Relaxed structures: MgZnO2

In MgZnO2, one Zn atom in 8 (site 1 of 2) was replaced by Al, Ga or In. All runs used one cell of 32 atoms, in which the atoms and the lattice relaxed.

Al substituting for Zn (site 1 of 2) in MgZnO2 (Ama2), 1 in 8, relaxed in PBE (VASP):
32
Lattice="0 7.8703 -0.0071 0 0.007 -7.9372 -6.5653 3.9386 -3.9722" pbc="T T T"
O -4.925 3.935 -10.437
Mg -3.278 3.969 -9.362
O -4.92 7.875 -9.39
O -3.255 2.536 -7.964
O -6.537 5.364 -7.978
O -3.147 5.507 -7.981
O -0.136 5.507 -7.981
Mg -1.641 1.425 -7.95
Mg -4.92 6.497 -7.931
Al -1.641 6.489 -7.946
Zn -4.923 9.327 -7.926
O -1.641 7.724 -6.589
Zn -3.276 3.926 -6.487
Zn -0.007 3.926 -6.487
O -4.923 7.867 -6.472
Zn -6.559 11.792 -6.53
O -4.928 3.936 -5.418
O -1.641 3.95 -5.409
Mg -3.282 7.846 -5.402
Mg -0.001 7.846 -5.402
Mg -1.641 5.312 -3.955
Zn -4.925 5.388 -3.954
O -3.25 6.427 -4.003
O -0.033 6.427 -4.003
O -3.311 9.296 -4.013
Mg -4.928 10.428 -3.966
Zn -1.641 2.499 -3.939
Zn -3.289 7.853 -2.557
O -1.641 3.956 -2.496
Mg -0.005 3.962 -1.425
O -1.641 7.728 -1.35
O -0.028 2.529 -0.026

Ga substituting for Zn (site 1 of 2) in MgZnO2 (Ama2), 1 in 8, relaxed in PBE (VASP):
32
Lattice="0 7.91 -0.0005 0 0.0005 -7.9419 -6.5855 3.9552 -3.9712" pbc="T T T"
O -4.941 3.941 -10.444
Mg -3.293 3.957 -9.372
O -4.936 7.905 -9.386
Mg -6.577 11.849 -9.361
O -3.272 2.53 -7.964
O -6.563 5.394 -7.977
O -3.233 5.47 -7.976
O -0.06 5.47 -7.976
Mg -1.646 1.434 -7.945
Mg -4.951 6.527 -7.931
Ga -1.646 6.493 -7.947
Zn -4.942 9.363 -7.923
Zn -6.567 3.946 -6.529
Zn -3.289 3.926 -6.486
Zn -0.003 3.926 -6.486
O -1.646 7.836 -6.542
O -4.937 7.896 -6.474
O -4.942 3.95 -5.415
O -1.646 3.97 -5.41
Mg -6.585 7.912 -5.401
Mg -3.301 7.894 -5.39
Mg -1.646 5.343 -3.955
Zn -4.936 5.408 -3.952
O -3.264 6.459 -3.998
O -0.029 6.459 -3.998
O -3.315 9.348 -4.007
Mg -4.927 10.482 -3.96
Zn -1.646 2.512 -3.941
Zn -3.311 7.9 -2.558
O -1.646 3.975 -2.495
O -1.646 7.846 -1.392
O -0.021 2.53 -0.022

In substituting for Zn (site 1 of 2) in MgZnO2 (Ama2), 1 in 8, relaxed in PBE (VASP):
32
Lattice="0 8.0033 0.0194 0 -0.0193 -7.9372 -6.6326 3.992 -3.9589" pbc="T T T"
O -4.991 3.941 -10.442
Zn -6.613 7.916 -10.435
Mg -3.345 3.924 -9.368
O -4.965 7.972 -9.354
Mg -6.617 4.002 -9.327
O -3.44 5.384 -7.968
Mg -1.658 1.457 -7.919
O -3.314 2.506 -7.945
In -1.658 6.485 -7.929
Mg -5.019 6.581 -7.915
Zn -4.993 9.441 -7.893
Zn -3.336 3.924 -6.476
Zn -6.607 4.009 -6.521
O -4.958 7.952 -6.464
O -1.658 8.048 -6.435
O -4.984 3.98 -5.395
O -1.658 4.034 -5.415
Mg -6.604 7.935 -5.39
Mg -3.332 8.014 -5.349
O -0.001 1.474 -3.997
O -3.294 6.542 -3.971
O -0.022 6.542 -3.971
O -6.508 9.395 -3.99
O -3.315 9.478 -3.978
Zn -1.658 2.558 -3.941
Zn -4.956 5.449 -3.934
Mg -1.658 5.419 -3.941
Mg -4.93 10.592 -3.936
O -1.658 4.03 -2.473
Zn -3.342 8.02 -2.543
O -1.658 8.096 -1.449
O -0.002 2.525 -0.008
